Orthorhombic Rh2CuAl3 from first principles

The starting structure is a calculated one from the Alexandria database (agm005779508).

How was it computed?
r2SCAN: meta-GGA DFT (our DFT code), gave the structure
HSE06: hybrid DFT (our DFT code), relaxed for itself
PET-OMat-S: machine-learned potential, relaxed for itself
r2SCAN-L: meta-GGA DFT (VASP), relaxed for itself

Computing times, on virtual CPUs of a shared AMD EPYC server
Method | k-points | One run
r2SCAN (our DFT code) | 10×10×14 | 68 s on 1 CPU
r2SCAN+rVV10 (our DFT code) | 10×10×14 | 72 s on 1 CPU
r2SCAN-L (VASP) | 10×10×14 | not given
HISS (our DFT code) | 8×8×11 | 59 s on 6 CPUs
HSE06 (our DFT code) | 8×8×11 | 45 s on 6 CPUs
PET-OMat-S | n/a | under 1 s on 1 CPU
PBEsol+DMFT (w2dynamics) | 12×8×8 | not given
One run is the wall time to compute the 6-atom cell from scratch, at fixed geometry with those k-points, plus any analysis of its bands, orbitals and charges, which differs between methods. DMFT's k-points and times are for primitive cells, which can have fewer atoms, and one run covers its bands and all the iterations of its loop.

HSE06 tends to make a metal's bands too wide and its moments too large, so a GGA is often nearer to measurement. r2SCAN-L is an orbital-free form of r2SCAN, which takes the density's Laplacian in place of the kinetic energy density. The density of states is a broadened average over interpolated bands, and can be 20% or more from the value at the Fermi level itself.

What does the calculation predict?
Property | Method and value
Formation energy (eV/atom) | r2SCAN gives −0.842, HSE06 gives −0.954, PET-OMat-S gives −0.780, r2SCAN-L gives −0.769
Volume per atom (Å³) | r2SCAN gives 13.18, HSE06 gives 13.20, PET-OMat-S gives 13.50, r2SCAN-L gives 13.30
Density of states at E_F (states/eV per atom) | r2SCAN gives 0.40, HSE06 gives 0.34, r2SCAN-L gives 0.43
Highest phonon at Γ (cm⁻¹) | r2SCAN gives 354, HSE06 gives 347, PET-OMat-S gives 341

It has no band gap in r2SCAN. It has none in HISS or HSE06 either. Dynamical mean-field theory (PBEsol+DMFT in w2dynamics; U = 4.5 eV and J = 0.67 eV on Rh d) describes the paramagnet at 600 K. Such results depend on U and J. The paramagnet is a Fermi liquid. It has a mass enhancement of 1.1 and no large unscreened d moment.

What is known of its stability?
At 0 K, r2SCAN finds no imaginary vibration at the zone centre, though PBEsol in our DFT code finds almost no stiffness against one strain.

Where are the atoms?
The crystal is orthorhombic (Cmmm). Its primitive cell in fractional coordinates:
a, b, c = 6.689, 6.689, 2.959 Å; α, β, γ = 90°, 90°, 143.32°
Al 0.5 0.5 0.5
Al 0.8323 0.1677 0.5
Al 0.1677 0.8323 0.5
Cu 0 0 0
Rh 0.6643 0.3357 0
Rh 0.3357 0.6643 0